Relaxed structures: HfPdIn2

In HfPdIn2, one In atom in 16 was replaced by Zn, Ga or Ge. All runs used one cell of 32 atoms, in which the atoms and the lattice relaxed.

HfPdIn2 (P4/mmm), relaxed in r2SCAN:
{"group": "P4/mmm", "cell": {"a": 3.191, "c": 7.613}, "sites": [["Hf", "1a", 0, 0, 0], ["In", "2h", 0.5, 0.5, 0.2775], ["Pd", "1b", 0, 0, 0.5]]}

HfPdIn2 (P4/mmm), relaxed in PBEsol:
{"group": "P4/mmm", "cell": {"a": 3.172, "c": 7.539}, "sites": [["Hf", "1a", 0, 0, 0], ["In", "2h", 0.5, 0.5, 0.2769], ["Pd", "1b", 0, 0, 0.5]]}

Zn substituting for In in HfPdIn2 (P4/mmm), 1 in 16, relaxed in r2SCAN:
{"group": "I4mm", "cell": {"a": 8.997, "c": 15.158}, "sites": [["Hf", "8d", 0, 0.2474, 0.002], ["Hf", "8d", 0, 0.25, 0.5005], ["In", "2a", 0, 0, 0.3608], ["In", "2a", 0, 0, 0.6388], ["In", "2a", 0, 0, 0.8614], ["In", "4b", 0, 0.5, 0.1393], ["In", "4b", 0, 0.5, 0.3611], ["In", "8c", 0.2475, 0.2475, 0.139], ["In", "8c", 0.2498, 0.2498, 0.3615], ["Pd", "8d", 0, 0.2449, 0.248], ["Pd", "8d", 0, 0.2502, 0.7497], ["Zn", "2a", 0, 0, 0.1356]]}

Zn substituting for In in HfPdIn2 (P4/mmm), 1 in 16, relaxed in PBEsol:
{"group": "I4mm", "cell": {"a": 8.945, "c": 15.01}, "sites": [["Hf", "8d", 0, 0.2472, 0.0021], ["Hf", "8d", 0, 0.25, 0.5005], ["In", "2a", 0, 0, 0.3612], ["In", "2a", 0, 0, 0.6384], ["In", "2a", 0, 0, 0.8617], ["In", "4b", 0, 0.5, 0.139], ["In", "4b", 0, 0.5, 0.3614], ["In", "8c", 0.2477, 0.2477, 0.1386], ["In", "8c", 0.2499, 0.2499, 0.3618], ["Pd", "8d", 0, 0.2448, 0.248], ["Pd", "8d", 0, 0.2501, 0.7496], ["Zn", "2a", 0, 0, 0.1357]]}

Zn substituting for In in HfPdIn2 (P4/mmm), 1 in 16, relaxed in HSE06:
{"group": "I4mm", "cell": {"a": 9.012, "c": 15.201}, "sites": [["Hf", "8d", 0, 0.2478, 0.0018], ["Hf", "8d", 0, 0.2499, 0.5003], ["In", "2a", 0, 0, 0.3601], ["In", "2a", 0, 0, 0.639], ["In", "2a", 0, 0, 0.8611], ["In", "4b", 0, 0.5, 0.1395], ["In", "4b", 0, 0.5, 0.3609], ["In", "8c", 0.2475, 0.2475, 0.1393], ["In", "8c", 0.2499, 0.2499, 0.3611], ["Pd", "8d", 0, 0.2462, 0.2485], ["Pd", "8d", 0, 0.25, 0.7497], ["Zn", "2a", 0, 0, 0.1367]]}

Ga substituting for In in HfPdIn2 (P4/mmm), 1 in 16, relaxed in r2SCAN:
{"group": "I4mm", "cell": {"a": 9.003, "c": 15.149}, "sites": [["Ga", "2a", 0, 0, 0.1355], ["Hf", "8d", 0, 0.2473, 0.0027], ["Hf", "8d", 0, 0.2506, 0.5008], ["In", "2a", 0, 0, 0.3623], ["In", "2a", 0, 0, 0.6392], ["In", "2a", 0, 0, 0.8618], ["In", "4b", 0, 0.5, 0.14], ["In", "4b", 0, 0.5, 0.3608], ["In", "8c", 0.2494, 0.2494, 0.3613], ["In", "8c", 0.2497, 0.2497, 0.639], ["Pd", "8d", 0, 0.2408, 0.2455], ["Pd", "8d", 0, 0.2505, 0.7506]]}

Ga substituting for In in HfPdIn2 (P4/mmm), 1 in 16, relaxed in PBEsol:
{"group": "I4mm", "cell": {"a": 8.952, "c": 15.001}, "sites": [["Ga", "2a", 0, 0, 0.1359], ["Hf", "8d", 0, 0.2472, 0.0028], ["Hf", "8d", 0, 0.2507, 0.5007], ["In", "2a", 0, 0, 0.3627], ["In", "2a", 0, 0, 0.6387], ["In", "2a", 0, 0, 0.8622], ["In", "4b", 0, 0.5, 0.1398], ["In", "4b", 0, 0.5, 0.361], ["In", "8c", 0.2494, 0.2494, 0.3616], ["In", "8c", 0.2495, 0.2495, 0.6386], ["Pd", "8d", 0, 0.2409, 0.2455], ["Pd", "8d", 0, 0.2503, 0.7506]]}

Ga substituting for In in HfPdIn2 (P4/mmm), 1 in 16, relaxed in HSE06:
{"group": "I4mm", "cell": {"a": 9.011, "c": 15.208}, "sites": [["Ga", "2a", 0, 0, 0.1361], ["Hf", "8d", 0, 0.2474, 0.0026], ["Hf", "8d", 0, 0.2505, 0.5007], ["In", "2a", 0, 0, 0.3618], ["In", "2a", 0, 0, 0.6394], ["In", "2a", 0, 0, 0.8615], ["In", "4b", 0, 0.5, 0.1402], ["In", "4b", 0, 0.5, 0.3606], ["In", "8c", 0.2495, 0.2495, 0.361], ["In", "8c", 0.2497, 0.2497, 0.6392], ["Pd", "8d", 0, 0.2414, 0.2457], ["Pd", "8d", 0, 0.2505, 0.7506]]}

Ge substituting for In in HfPdIn2 (P4/mmm), 1 in 16, relaxed in r2SCAN:
{"group": "I4mm", "cell": {"a": 9.01, "c": 15.144}, "sites": [["Ge", "2a", 0, 0, 0.1319], ["Hf", "8d", 0, 0.2478, 0.0033], ["Hf", "8d", 0, 0.2513, 0.5011], ["In", "2a", 0, 0, 0.3635], ["In", "2a", 0, 0, 0.6397], ["In", "2a", 0, 0, 0.8627], ["In", "4b", 0, 0.5, 0.1411], ["In", "4b", 0, 0.5, 0.3605], ["In", "8c", 0.2467, 0.2467, 0.6393], ["In", "8c", 0.2488, 0.2488, 0.3614], ["Pd", "8d", 0, 0.2371, 0.2427], ["Pd", "8d", 0, 0.2505, 0.7519]]}

Ge substituting for In in HfPdIn2 (P4/mmm), 1 in 16, relaxed in PBEsol:
{"group": "I4mm", "cell": {"a": 8.963, "c": 14.98}, "sites": [["Ge", "2a", 0, 0, 0.1329], ["Hf", "8d", 0, 0.2478, 0.0035], ["Hf", "8d", 0, 0.2514, 0.5009], ["In", "2a", 0, 0, 0.3637], ["In", "2a", 0, 0, 0.639], ["In", "2a", 0, 0, 0.8633], ["In", "4b", 0, 0.5, 0.1408], ["In", "4b", 0, 0.5, 0.3606], ["In", "8c", 0.2467, 0.2467, 0.6388], ["In", "8c", 0.2489, 0.2489, 0.3616], ["Pd", "8d", 0, 0.2373, 0.2429], ["Pd", "8d", 0, 0.25, 0.7518]]}

Ge substituting for In in HfPdIn2 (P4/mmm), 1 in 16, relaxed in HSE06:
{"group": "I4mm", "cell": {"a": 9.014, "c": 15.201}, "sites": [["Ge", "2a", 0, 0, 0.1327], ["Hf", "8d", 0, 0.2477, 0.0034], ["Hf", "8d", 0, 0.2512, 0.5011], ["In", "2a", 0, 0, 0.363], ["In", "2a", 0, 0, 0.6401], ["In", "2a", 0, 0, 0.8624], ["In", "4b", 0, 0.5, 0.1414], ["In", "4b", 0, 0.5, 0.3603], ["In", "8c", 0.2466, 0.2466, 0.6396], ["In", "8c", 0.2488, 0.2488, 0.361], ["Pd", "8d", 0, 0.237, 0.2425], ["Pd", "8d", 0, 0.2507, 0.7519]]}
